Relaxed structures: Ru2CuNi

Biaxial strain was applied to Ru2CuNi in the (001) plane. Positive strain is tensile. Indices refer to the conventional cell of the ordered crystal (Pmmm). On the tetragonal axes of the simpler crystal in which Cu and Ni aren't told apart, (001) is of the type {100}. The atoms and the rest of the lattice relaxed, so that the only stress is the imposed one.

Ru2CuNi (Pmmm), -1.5% biaxial strain in the (001) plane, relaxed in PBEsol (GPAW):
{"group": "Pmmm", "cell": {"a": 2.526, "b": 3.678, "c": 5.22}, "sites": [["Cu", "1c", 0, 0, 0.5], ["Ni", "1a", 0, 0, 0], ["Ru", "2t", 0.5, 0.5, 0.2441]]}

Ru2CuNi (Pmmm), +1.5% biaxial strain in the (001) plane, relaxed in PBEsol (GPAW):
{"group": "Pmmm", "cell": {"a": 2.603, "b": 3.79, "c": 5.013}, "sites": [["Cu", "1c", 0, 0, 0.5], ["Ni", "1a", 0, 0, 0], ["Ru", "2t", 0.5, 0.5, 0.2483]]}

Ru2CuNi (Pmmm), +3% biaxial strain in the (001) plane, relaxed in PBEsol (GPAW):
{"group": "Pmmm", "cell": {"a": 2.641, "b": 3.846, "c": 4.939}, "sites": [["Cu", "1c", 0, 0, 0.5], ["Ni", "1a", 0, 0, 0], ["Ru", "2t", 0.5, 0.5, 0.2496]]}

Ru2CuNi (Pmmm), +3% biaxial strain in the (001) plane, other dimensions held, relaxed in PBEsol (GPAW):
{"group": "Pmmm", "cell": {"a": 2.641, "b": 3.846, "c": 5.111}, "sites": [["Cu", "1c", 0, 0, 0.5], ["Ni", "1a", 0, 0, 0], ["Ru", "2t", 0.5, 0.5, 0.247]]}
